Crystal record: Ti2Pt2AlAs (Pmn21)

The starting structure is that of TiNiSi (Pnma), with Si replaced by equal parts of Al and As and Ni replaced by Pt in one ordered arrangement.

PBEsol: plane-wave DFT (VASP), gave the structure
PET-OMAD-S: machine-learned potential, relaxed for itself

Computing times, on virtual CPUs of a shared server
Method | k-points | One run
PBEsol (VASP) | 8×5×4 | 5 min on 2 CPUs
PET-OMAD-S | n/a | under 1 s on 1 CPU
One run is the wall time to compute the 12-atom cell from scratch, at fixed geometry with those k-points, plus any analysis of its bands, orbitals and charges, which differs between methods.

The density of states is a broadened average over interpolated bands, and can be 20% or more from the value at the Fermi level itself.

The crystal is orthorhombic (Pmn21). Its primitive cell in extended XYZ format, in Å:
12
Lattice="3.8514 0 0 0 6.3796 0 0 0 7.5176" pbc="T T T"
Al 1.926 6.372 2.829
Al 0 0.007 6.587
Ti 0 4.965 1.354
Ti 1.926 4.554 6.173
Ti 0 1.826 2.414
Ti 1.926 1.415 5.112
As 0 3.198 4.698
As 1.926 3.181 0.939
Pt 0 5.772 4.226
Pt 1.926 3.903 3.274
Pt 0 2.476 7.033
Pt 1.926 0.608 0.467

Method | Formation energy (eV/atom) | Volume per atom (Å³) | Bulk modulus (GPa) | Density of states within 0.4 eV of E_F (states/eV per atom)
PBEsol | −0.826 | 15.39 | n/a | 0.57
PET-OMAD-S | −0.808 | 15.41 | 166 | n/a

It has no band gap in PBEsol, and the states at the Fermi level are mainly Ti d and Pt d.

At 0 K, PET-OMAD-S finds no imaginary vibration in a supercell of 48 atoms.